Relaxed structures: BaAgAs

In BaAgAs, one Ag atom in 8 was replaced by Mg, Zn or Cd. All runs used one cell of 24 atoms, in which the atoms and the lattice relaxed.

BaAgAs (P63/mmc), relaxed in PBE (Quantum ESPRESSO):
{"group": "P6_3/mmc", "cell": {"a": 4.662, "c": 9.084}, "sites": [["Ag", "2c", "1/3", "2/3", 0.25], ["As", "2d", "1/3", "2/3", 0.75], ["Ba", "2a", 0, 0, 0]]}

BaAgAs (P63/mmc), relaxed in optB86b-vdW (VASP):
{"group": "P6_3/mmc", "cell": {"a": 4.624, "c": 8.861}, "sites": [["Ag", "2d", "1/3", "2/3", 0.75], ["As", "2c", "1/3", "2/3", 0.25], ["Ba", "2a", 0, 0, 0]]}

Mg substituting for Ag in BaAgAs (P63/mmc), 1 in 8, relaxed in PBE (Quantum ESPRESSO):
{"group": "P-6m2", "cell": {"a": 9.308, "c": 9.173}, "sites": [["Ag", "1e", "2/3", "1/3", 0], ["Ag", "3j", 0.1666, 0.3332, 0], ["Ag", "3k", 0.5008, 0.0015, 0.5], ["As", "1a", 0, 0, 0], ["As", "1f", "2/3", "1/3", 0.5], ["As", "3j", 0.002, 0.501, 0], ["As", "3k", 0.1645, 0.329, 0.5], ["Ba", "2h", "1/3", "2/3", 0.2501], ["Ba", "6n", 0.3402, 0.1701, 0.2434], ["Mg", "1b", 0, 0, 0.5]]}

Zn substituting for Ag in BaAgAs (P63/mmc), 1 in 8, relaxed in PBE (Quantum ESPRESSO):
{"group": "P-6m2", "cell": {"a": 9.263, "c": 9.186}, "sites": [["Ag", "1e", "2/3", "1/3", 0], ["Ag", "3j", 0.1666, 0.3331, 0], ["Ag", "3k", 0.5004, 0.0007, 0.5], ["As", "1a", 0, 0, 0], ["As", "1f", "2/3", "1/3", 0.5], ["As", "3j", 0.0012, 0.5006, 0], ["As", "3k", 0.1616, 0.3232, 0.5], ["Ba", "2h", "1/3", "2/3", 0.2481], ["Ba", "6n", 0.3357, 0.1679, 0.2457], ["Zn", "1b", 0, 0, 0.5]]}

Cd substituting for Ag in BaAgAs (P63/mmc), 1 in 8, relaxed in PBE (Quantum ESPRESSO):
{"group": "P-6m2", "cell": {"a": 9.326, "c": 9.171}, "sites": [["Ag", "1b", 0, 0, 0.5], ["Ag", "3j", 0.3304, 0.1652, 0], ["Ag", "3k", 0.0006, 0.5003, 0.5], ["As", "1a", 0, 0, 0], ["As", "1d", "1/3", "2/3", 0.5], ["As", "3j", 0.5018, 0.0035, 0], ["As", "3k", 0.3344, 0.1672, 0.5], ["Ba", "2i", "2/3", "1/3", 0.2527], ["Ba", "6n", 0.1643, 0.3285, 0.2554], ["Cd", "1c", "1/3", "2/3", 0]]}

Cd substituting for Ag in BaAgAs (P63/mmc), 1 in 8, relaxed in optB86b-vdW (VASP):
{"group": "P-6m2", "cell": {"a": 9.257, "c": 8.933}, "sites": [["Ag", "1b", 0, 0, 0.5], ["Ag", "3j", 0.1654, 0.3307, 0], ["Ag", "3k", 0.5003, 0.0006, 0.5], ["As", "1a", 0, 0, 0], ["As", "1f", "2/3", "1/3", 0.5], ["As", "3j", 0.0036, 0.5018, 0], ["As", "3k", 0.1672, 0.3345, 0.5], ["Ba", "2h", "1/3", "2/3", 0.2525], ["Ba", "6n", 0.3285, 0.1643, 0.255], ["Cd", "1e", "2/3", "1/3", 0]]}

Cd substituting for Ag in BaAgAs (P63/mmc), 1 in 8, relaxed in r2SCAN (VASP):
{"group": "P-6m2", "cell": {"a": 9.256, "c": 9.101}, "sites": [["Ag", "1b", 0, 0, 0.5], ["Ag", "3j", 0.1653, 0.3306, 0], ["Ag", "3k", 0.5003, 0.0006, 0.5], ["As", "1a", 0, 0, 0], ["As", "1f", "2/3", "1/3", 0.5], ["As", "3j", 0.003, 0.5015, 0], ["As", "3k", 0.1673, 0.3345, 0.5], ["Ba", "2h", "1/3", "2/3", 0.2526], ["Ba", "6n", 0.3286, 0.1643, 0.2552], ["Cd", "1e", "2/3", "1/3", 0]]}
